Crystal record: Zn6InGa8 (R-3)

The starting structure is a calculated one from the Alexandria database (agm006045481).

Method
We optimised the atoms and lattice with plane-wave PBEsol in our DFT code, keeping the symmetry. We then ran the hybrid HSE06 (our DFT code) on the result. For comparison we relaxed it with the machine-learned potential PET-MAD-S 1.6.

Computing times, on virtual CPUs of a shared AMD EPYC server
Method | k-points | One run
PBEsol (our DFT code) | 5×5×5 | 37 s on 1 CPU
r2SCAN (VASP) | 5×5×5 | not given
HSE06 (our DFT code) | 5×5×5 | 2 min on 8 CPUs
HSEsol (our DFT code) | 5×5×5 | 1.7 min on 8 CPUs
PET-MAD-S 1.6 | n/a | under 1 s on 1 CPU
One run is the wall time to compute the 15-atom cell from scratch, at fixed geometry with those k-points, plus any analysis of its bands, orbitals and charges, which differs between methods.

PBEsol: This metal's shear constants change too much with the k-mesh or smearing to give. HSE06 tends to make a metal's bands too wide and its moments too large, so a GGA is often nearer to measurement. The density of states is a broadened average over interpolated bands, and can be 20% or more from the value at the Fermi level itself.

Structure
The crystal is trigonal, R-3 (No. 148, hexagonal axes), with a = 8.010 Å, c = 14.103 Å. Its sites are Zn 18f (0.2002, 0.1927, 0.3658); Ga 6c (0, 0, 0.2109), 18f (0.0070, 0.3269, 0.1327); In 3a (0, 0, 0).

Properties
Property | PBEsol | HSE06 | PET-MAD-S 1.6
Formation energy (eV/atom) | 0.061 | n/a | 0.078
Volume per atom (Å³) | 17.41 | n/a | 17.58
Density of states within 0.4 eV of E_F (states/eV per atom) | 0.36 | 0.31 | n/a
Highest phonon at Γ (cm⁻¹) | 201 | n/a | 209

It has no band gap in PBEsol. It has none in HSE06 or HSEsol either. With 7×7×7 k-points in place of 5×5×5, PBEsol gives a density of states within 0.4 eV of E_F of 0.33 states/eV per atom.

Stability
At 0 K, PET-MAD-S 1.6 finds it unstable against strain. In PBEsol it is unstable against its elements.